Sn2GeSi (R3m)

The starting structure is that of Sn (Fd-3m), with 1/4 of the Sn replaced by Ge and 1/4 of the Sn replaced by Si in one ordered arrangement.

Method
GPAW relaxed the cell in PBE, with GPAW's PBE PAW data sets, plane waves to 550 eV, Gaussian smearing of 0.1 eV. A copy was also relaxed with the machine-learned potential PET-MAD-S 1.6.

Computing times, on virtual CPUs of a shared server
Method | k-points | One run
PBE (GPAW) | 9×9×9 | 3.2 min on 4 CPUs
PET-MAD-S 1.6 | n/a | under 1 s on 1 CPU
One run is the wall time to compute the 4-atom cell from scratch, at fixed geometry with those k-points, plus any analysis of its bands, orbitals and charges, which differs between methods.

The density of states is a broadened average over interpolated bands, and can be 20% or more from the value at the Fermi level itself. The Fermi velocity is from interpolated bands, which at times puts it 10 to 20% too low. The k-mesh alone can make changes of about 3% in the density of states, so its trend here is hardly resolved.

Properties
Property | PBE | PET-MAD-S 1.6
Formation energy (eV/atom) | 0.177 | 0.192
Volume per atom (Å³) | 28.99 | 28.18
Bulk modulus (GPa) | n/a | 50
Density of states at E_F (states/eV per atom) | 0.19 | n/a
Mean Fermi velocity (10⁵ m/s) | 5.0 | n/a

It has no band gap in PBE.

Stability
At 0 K, PET-MAD-S 1.6 finds no imaginary vibration in a supercell of 16 atoms. In PBE it is unstable against its elements.

Structure
The crystal is trigonal (R3m). Its primitive cell in extended XYZ format, in Å:
4
Lattice="-2.155 3.7325 0 -4.3099 0 0 2.155 -1.2442 7.209" pbc="T T T"
Si 0 0 5.495
Ge -2.155 1.244 6.185
Sn -4.31 2.488 1.661
Sn 0 0 2.88